Relaxed structures: TiWCN

In TiWCN, every Ti atom was replaced by Nb or Ru. Each began in the structure of TiWCN, and the atoms and the lattice relaxed within its symmetry.

TiWCN (I41md), relaxed in PBEsol (our DFT code):
{"group": "I4_1md", "cell": {"a": 4.269, "c": 8.624}, "sites": [["C", "4a", 0, 0, 0.252], ["N", "4a", 0, 0, 0.7441], ["Ti", "4a", 0, 0, 0.4948], ["W", "4a", 0, 0, 0.0091]]}

TiWCN (I41md), relaxed in vdW-DF2 (VASP):
{"group": "I4_1md", "cell": {"a": 4.385, "c": 8.982}, "sites": [["C", "4a", 0, 0, 0.2518], ["N", "4a", 0, 0, 0.7391], ["Ti", "4a", 0, 0, 0.4916], ["W", "4a", 0, 0, 0.0175]]}

TiWCN (I41md), relaxed in r2SCAN+SOC (our DFT code):
{"group": "I4_1md", "cell": {"a": 4.292, "c": 8.706}, "sites": [["C", "4a", 0, 0, 0.2518], ["N", "4a", 0, 0, 0.7423], ["Ti", "4a", 0, 0, 0.4931], ["W", "4a", 0, 0, 0.0129]]}

TiWCN (I41md), relaxed in HSE06 (our DFT code):
{"group": "I4_1md", "cell": {"a": 4.272, "c": 8.657}, "sites": [["C", "4a", 0, 0, 0.2529], ["N", "4a", 0, 0, 0.7401], ["Ti", "4a", 0, 0, 0.4926], ["W", "4a", 0, 0, 0.0144]]}

NbWCN (I41md), unstable to distortion according to a learned potential, relaxed in r2SCAN (our DFT code):
{"group": "I4_1md", "cell": {"a": 4.372, "c": 9.014}, "sites": [["C", "4a", 0, 0, 0.2471], ["N", "4a", 0, 0, 0.7409], ["Nb", "4a", 0, 0, 0.4907], ["W", "4a", 0, 0, 0.0213]]}

NbWCN (I41md), unstable to distortion according to a learned potential, relaxed in PBEsol (our DFT code):
{"group": "I4_1md", "cell": {"a": 4.359, "c": 8.83}, "sites": [["C", "4a", 0, 0, 0.2469], ["N", "4a", 0, 0, 0.7473], ["Nb", "4a", 0, 0, 0.4927], ["W", "4a", 0, 0, 0.0132]]}

NbWCN (I41md), unstable to distortion according to a learned potential, relaxed in vdW-DF2 (VASP):
{"group": "I4_1md", "cell": {"a": 4.428, "c": 9.619}, "sites": [["C", "4a", 0, 0, 0.2486], ["N", "4a", 0, 0, 0.7271], ["Nb", "4a", 0, 0, 0.4903], ["W", "4a", 0, 0, 0.0339]]}

NbWCN (I41md), unstable to distortion according to a learned potential, relaxed in r2SCAN+SOC (our DFT code):
{"group": "I4_1md", "cell": {"a": 4.368, "c": 9.054}, "sites": [["C", "4a", 0, 0, 0.2473], ["N", "4a", 0, 0, 0.7394], ["Nb", "4a", 0, 0, 0.4903], ["W", "4a", 0, 0, 0.023]]}

NbWCN (I41md), unstable to distortion according to a learned potential, relaxed in HSE06 (our DFT code):
{"group": "I4_1md", "cell": {"a": 4.349, "c": 8.938}, "sites": [["C", "4a", 0, 0, 0.2476], ["N", "4a", 0, 0, 0.7411], ["Nb", "4a", 0, 0, 0.4909], ["W", "4a", 0, 0, 0.0204]]}

RuWCN (I41md), unstable to distortion according to a learned potential, relaxed in PBEsol (our DFT code):
{"group": "I4_1md", "cell": {"a": 4.133, "c": 9.829}, "sites": [["C", "4a", 0, 0, 0.2474], ["N", "4a", 0, 0, 0.7972], ["Ru", "4a", 0, 0, 0.4529], ["W", "4a", 0, 0, 0.0025]]}

RuWCN (I41md), unstable to distortion according to a learned potential, relaxed in vdW-DF2 (VASP):
{"group": "I4_1md", "cell": {"a": 4.25, "c": 10.297}, "sites": [["C", "4a", 0, 0, 0.2476], ["N", "4a", 0, 0, 0.8005], ["Ru", "4a", 0, 0, 0.4516], ["W", "4a", 0, 0, 0.0003]]}

RuWCN (I41md), unstable to distortion according to a learned potential, relaxed in r2SCAN+SOC (our DFT code):
{"group": "I4_1md", "cell": {"a": 4.15, "c": 9.911}, "sites": [["C", "4a", 0, 0, 0.248], ["N", "4a", 0, 0, 0.798], ["Ru", "4a", 0, 0, 0.4529], ["W", "4a", 0, 0, 0.0011]]}

RuWCN (I41md), unstable to distortion according to a learned potential, relaxed in HSE06 (our DFT code):
{"group": "I4_1md", "cell": {"a": 4.122, "c": 9.874}, "sites": [["C", "4a", 0, 0, 0.2481], ["N", "4a", 0, 0, 0.7984], ["Ru", "4a", 0, 0, 0.4538], ["W", "4a", 0, 0, 0.9997]]}

RuWCN (I41md), held on the lattice of TiWCN, relaxed in r2SCAN (our DFT code):
{"group": "I4_1md", "cell": {"a": 4.291, "c": 8.706}, "sites": [["C", "4a", 0, 0, 0.2509], ["N", "4a", 0, 0, 0.7577], ["Ru", "4a", 0, 0, 0.4749], ["W", "4a", 0, 0, 0.0165]]}

RuWCN (I41md), held on the lattice of TiWCN, relaxed in PBEsol (our DFT code):
{"group": "I4_1md", "cell": {"a": 4.269, "c": 8.624}, "sites": [["C", "4a", 0, 0, 0.2523], ["N", "4a", 0, 0, 0.7564], ["Ru", "4a", 0, 0, 0.4779], ["W", "4a", 0, 0, 0.0135]]}

RuWCN (I41md), held on the lattice of TiWCN, relaxed in vdW-DF2 (VASP):
{"group": "I4_1md", "cell": {"a": 4.385, "c": 8.984}, "sites": [["C", "4a", 0, 0, 0.2493], ["N", "4a", 0, 0, 0.7626], ["Ru", "4a", 0, 0, 0.4704], ["W", "4a", 0, 0, 0.0177]]}

RuWCN (I41md), held on the lattice of TiWCN, relaxed in r2SCAN+SOC (our DFT code):
{"group": "I4_1md", "cell": {"a": 4.292, "c": 8.706}, "sites": [["C", "4a", 0, 0, 0.2508], ["N", "4a", 0, 0, 0.7578], ["Ru", "4a", 0, 0, 0.475], ["W", "4a", 0, 0, 0.0163]]}

RuWCN (I41md), held on the lattice of TiWCN, relaxed in HSE06 (our DFT code):
{"group": "I4_1md", "cell": {"a": 4.272, "c": 8.658}, "sites": [["C", "4a", 0, 0, 0.2515], ["N", "4a", 0, 0, 0.7528], ["Ru", "4a", 0, 0, 0.4783], ["W", "4a", 0, 0, 0.0174]]}
